Relaxed structures: Ba2ZnIn

Films of Ba2ZnIn with (110) faces were cut to different thicknesses. Each has the bulk's composition, and bare surfaces. The in-plane lattice was held at the bulk's, and all atoms relaxed.

Ba2ZnIn (Fm-3m), relaxed in r2SCAN:
{"group": "Fm-3m", "cell": {"a": 8.376}, "sites": [["Ba", "8c", 0.25, 0.25, 0.25], ["In", "4b", 0, 0, 0.5], ["Zn", "4a", 0, 0, 0]]}

Ba2ZnIn (Fm-3m), relaxed in PBEsol:
{"group": "Fm-3m", "cell": {"a": 8.198}, "sites": [["Ba", "8c", 0.25, 0.25, 0.25], ["In", "4b", 0, 0, 0.5], ["Zn", "4a", 0, 0, 0]]}

Ba2ZnIn (Fm-3m), relaxed in r2SCAN+SOC:
{"group": "Fm-3m", "cell": {"a": 8.374}, "sites": [["Ba", "8c", 0.25, 0.25, 0.25], ["In", "4b", 0, 0, 0.5], ["Zn", "4a", 0, 0, 0]]}

The (110) surface of Ba2ZnIn (Fm-3m), 5.8 Å film, relaxed in r2SCAN:
8
Lattice="5.9229 0 0 0 8.3763 0 0 0 15.8983" pbc="T T F"
Ba 0 2.087 6.294
Ba 0 6.289 6.294
In 2.961 0 6.758
Zn 2.961 4.188 7.013
Zn 0 0 8.886
In 0 4.188 9.14
Ba 2.961 2.101 9.604
Ba 2.961 6.275 9.604

The (110) surface of Ba2ZnIn (Fm-3m), 5.8 Å film, relaxed in PBEsol:
8
Lattice="5.7965 0 0 0 8.1975 0 0 0 15.8983" pbc="T T F"
Ba 0 2.044 6.307
Ba 0 6.154 6.307
In 2.898 0 6.792
Zn 2.898 4.099 7.049
Zn 0 0 8.849
In 0 4.099 9.107
Ba 2.898 2.055 9.591
Ba 2.898 6.142 9.591

The (110) surface of Ba2ZnIn (Fm-3m), 5.8 Å film, relaxed in r2SCAN+SOC:
8
Lattice="5.9215 0 0 0 8.3743 0 0 0 15.8983" pbc="T T F"
Ba 0 2.086 6.295
Ba 0 6.289 6.295
In 2.961 0 6.759
Zn 2.961 4.187 7.011
Zn 0 0 8.887
In 0 4.187 9.139
Ba 2.961 2.101 9.603
Ba 2.961 6.273 9.603

The (110) surface of Ba2ZnIn (Fm-3m), 8.7 Å film, relaxed in r2SCAN:
12
Lattice="5.9229 0 0 0 8.3763 0 0 0 18.7965" pbc="T T F"
In 2.961 0 6.482
Ba 0 2.054 6.466
Ba 0 6.322 6.466
Zn 2.961 4.188 6.831
Zn 0 0 9.398
Ba 2.961 2.027 9.398
In 0 4.188 9.398
Ba 2.961 6.35 9.398
Zn 2.961 4.188 11.965
In 2.961 0 12.314
Ba 0 2.054 12.33
Ba 0 6.322 12.33

The (110) surface of Ba2ZnIn (Fm-3m), 8.7 Å film, relaxed in PBEsol:
12
Lattice="5.7965 0 0 0 8.1975 0 0 0 18.7965" pbc="T T F"
In 2.898 0 6.529
Ba 0 2.02 6.517
Ba 0 6.177 6.517
Zn 2.898 4.099 6.883
Zn 0 0 9.398
Ba 2.898 1.98 9.398
In 0 4.099 9.398
Ba 2.898 6.217 9.398
Zn 2.898 4.099 11.913
In 2.898 0 12.267
Ba 0 2.02 12.28
Ba 0 6.177 12.28

The (110) surface of Ba2ZnIn (Fm-3m), 8.7 Å film, relaxed in r2SCAN+SOC:
12
Lattice="5.9215 0 0 0 8.3743 0 0 0 18.7965" pbc="T T F"
In 2.961 0 6.486
Ba 0 2.054 6.467
Ba 0 6.32 6.467
Zn 2.961 4.187 6.829
Zn 0 0 9.398
Ba 2.961 2.028 9.398
In 0 4.187 9.398
Ba 2.961 6.346 9.398
Zn 2.961 4.187 11.968
In 2.961 0 12.311
Ba 0 2.054 12.33
Ba 0 6.32 12.33

The (110) surface of Ba2ZnIn (Fm-3m), 11.6 Å film, relaxed in r2SCAN:
16
Lattice="5.9229 0 0 0 8.3763 0 0 0 21.6948" pbc="T T F"
Ba 0 2.075 6.311
Ba 0 6.301 6.311
In 2.961 0 6.608
Zn 2.961 4.188 6.878
Zn 0 0 9.019
In 0 4.188 9.081
Ba 2.961 2.071 9.518
Ba 2.961 6.306 9.518
Ba 0 2.118 12.176
Ba 0 6.259 12.176
In 2.961 0 12.614
Zn 2.961 4.188 12.675
Zn 0 0 14.817
In 0 4.188 15.087
Ba 2.961 2.113 15.384
Ba 2.961 6.263 15.384

The (110) surface of Ba2ZnIn (Fm-3m), 11.6 Å film, relaxed in PBEsol:
16
Lattice="5.7965 0 0 0 8.1975 0 0 0 21.6948" pbc="T T F"
Ba 0 2.033 6.38
Ba 0 6.165 6.38
In 2.898 0 6.718
Zn 2.898 4.099 6.976
Zn 0 0 9.052
In 0 4.099 9.114
Ba 2.898 2.029 9.574
Ba 2.898 6.168 9.574
Ba 0 2.07 12.121
Ba 0 6.128 12.121
In 2.898 0 12.581
Zn 2.898 4.099 12.643
Zn 0 0 14.719
In 0 4.099 14.977
Ba 2.898 2.066 15.315
Ba 2.898 6.132 15.315

The (110) surface of Ba2ZnIn (Fm-3m), 11.6 Å film, relaxed in r2SCAN+SOC:
16
Lattice="5.9215 0 0 0 8.3743 0 0 0 21.6948" pbc="T T F"
Ba 0 2.075 6.313
Ba 0 6.3 6.313
In 2.961 0 6.61
Zn 2.961 4.187 6.877
Zn 0 0 9.021
In 0 4.187 9.082
Ba 2.961 2.071 9.518
Ba 2.961 6.304 9.518
Ba 0 2.116 12.177
Ba 0 6.258 12.177
In 2.961 0 12.612
Zn 2.961 4.187 12.673
Zn 0 0 14.817
In 0 4.187 15.085
Ba 2.961 2.113 15.382
Ba 2.961 6.262 15.382

The (110) surface of Ba2ZnIn (Fm-3m), 14.5 Å film, relaxed in r2SCAN:
20
Lattice="5.9229 0 0 0 8.3763 0 0 0 24.5931" pbc="T T F"
Ba 0 2.069 6.333
Ba 0 6.307 6.333
In 2.961 0 6.542
Zn 2.961 4.188 6.806
Zn 0 0 9.102
In 0 4.188 9.166
Ba 2.961 2.08 9.437
Ba 2.961 6.296 9.437
In 2.961 0 12.297
Ba 0 2.101 12.297
Zn 2.961 4.188 12.297
Ba 0 6.275 12.297
Ba 2.961 2.08 15.156
Ba 2.961 6.296 15.156
In 0 4.188 15.427
Zn 0 0 15.491
Zn 2.961 4.188 17.787
In 2.961 0 18.051
Ba 0 2.069 18.26
Ba 0 6.307 18.26

The (110) surface of Ba2ZnIn (Fm-3m), 14.5 Å film, relaxed in PBEsol:
20
Lattice="5.7965 0 0 0 8.1975 0 0 0 24.5931" pbc="T T F"
Ba 0 2.029 6.441
Ba 0 6.168 6.441
In 2.898 0 6.67
Zn 2.898 4.099 6.932
Zn 0 0 9.172
In 0 4.099 9.236
Ba 2.898 2.039 9.51
Ba 2.898 6.158 9.51
In 2.898 0 12.297
Ba 0 2.065 12.297
Zn 2.898 4.099 12.297
Ba 0 6.132 12.297
Ba 2.898 2.039 15.083
Ba 2.898 6.158 15.083
Zn 0 0 15.421
In 0 4.099 15.357
Zn 2.898 4.099 17.661
In 2.898 0 17.923
Ba 0 2.029 18.152
Ba 0 6.168 18.152

The (110) surface of Ba2ZnIn (Fm-3m), 14.5 Å film, relaxed in r2SCAN+SOC:
20
Lattice="5.9215 0 0 0 8.3743 0 0 0 24.5931" pbc="T T F"
Ba 0 2.069 6.339
Ba 0 6.306 6.339
In 2.961 0 6.541
Zn 2.961 4.187 6.805
Zn 0 0 9.108
In 0 4.187 9.17
Ba 2.961 2.08 9.436
Ba 2.961 6.294 9.436
In 2.961 0 12.297
Ba 0 2.1 12.297
Zn 2.961 4.187 12.297
Ba 0 6.275 12.297
Ba 2.961 2.08 15.157
Ba 2.961 6.294 15.157
In 0 4.187 15.423
Zn 0 0 15.485
Zn 2.961 4.187 17.788
In 2.961 0 18.053
Ba 0 2.069 18.255
Ba 0 6.306 18.255
